Relaxed structures: HfS2

In a sheet of HfS2, every S atom was replaced by O, Se or Te. Each began in the structure of HfS2, and the atoms and the in-plane lattice relaxed within its symmetry.

A sheet of HfO2, relaxed in PBEsol (VASP):
3
Lattice="0 3.2076 0 -2.7778 -1.6038 0 0 0 15.397" pbc="T T F"
O -0.926 1.604 6.739
Hf 0 0 7.698
O -1.852 0 8.658

A sheet of HfTe2, relaxed in MS2 (GPAW):
3
Lattice="0 3.9046 0 -3.3815 -1.9523 0 0 0 16.3247" pbc="T T F"
Te -1.127 1.952 6.393
Hf 0 0 8.162
Te -2.254 0 9.932

A sheet of HfSe2, held on the lattice of HfS2, relaxed in PBEsol (VASP):
3
Lattice="0 3.5909 0 -3.1098 -1.7955 0 0 0 15.9085" pbc="T T F"
Se -1.037 1.795 6.332
Hf 0 0 7.954
Se -2.073 0 9.577
